Crystal record: Al8CoPtNi2 (C2/m)

Al8CoPtNi2 was built from Fe4PtNi (P2/m; itself made from Fe2Ni by substitution) by replacing Fe by Al, then replacing 50% of the Pt by Co in an ordered pattern.

Structure relaxed by r2SCAN in our DFT code. Relaxed separately: the hybrid HSE06 (our DFT code) and PBEsol (our DFT code).

Computing times, on virtual CPUs of a shared AMD EPYC server
Method | k-points | One run
r2SCAN (our DFT code) | 6×6×6 | 78 s on 1 CPU
r2SCAN (VASP) | 6×6×6 | not given
PBEsol (our DFT code) | 6×6×6 | 52 s on 1 CPU
LAK (VASP) | 6×6×6 | not given
r2SCAN-L (VASP) | 6×6×6 | not given
HSE06 (our DFT code) | 6×6×6 | 71 s on 6 CPUs
One run is the wall time to compute the 12-atom cell from scratch, at fixed geometry with those k-points, plus any analysis of its bands, orbitals and charges, which differs between methods.

The properties listed below are for a state with no moment on Co or Ni. HSE06 tends to make a metal's bands too wide and its moments too large, so a GGA is often nearer to measurement. The density of states is a broadened average over interpolated bands, and can be 20% or more from the value at the Fermi level itself.

The crystal is monoclinic (C2/m). Its primitive cell in extended XYZ format, in Å:
12
Lattice="-3.9134 3.9689 0.6663 -3.9134 -3.9689 0.6663 2.8083 0 4.7589" pbc="T T T"
Al 0.593 -0.055 3.548
Al -3.321 0.055 4.214
Al -3.596 -1.984 2.201
Al -3.719 1.984 2.182
Al -1.3 -1.984 3.91
Al -1.422 1.984 3.891
Al -5.611 0.055 2.543
Al -1.698 -0.055 1.877
Ni 0 0 0
Ni -3.913 0 0.666
Co -1.957 -1.984 0.333
Pt -1.957 1.984 0.333

Property | Method and value
Formation energy (eV/atom) | r2SCAN gives −0.436, HSE06 gives −0.447, PBEsol gives −0.441
Volume per atom (Å³) | r2SCAN gives 13.56, HSE06 gives 13.59, PBEsol gives 13.59
Bulk modulus (GPa) | PBEsol gives 130
Density of states within 0.4 eV of E_F (states/eV per atom) | r2SCAN gives 0.31, HSE06 gives 0.23, PBEsol gives 0.36

It has no band gap in r2SCAN. It has none in HSE06 either. The force field EAM has no result, as it relaxes the crystal to another structure.

At 0 K, r2SCAN finds no imaginary vibration at the zone centre.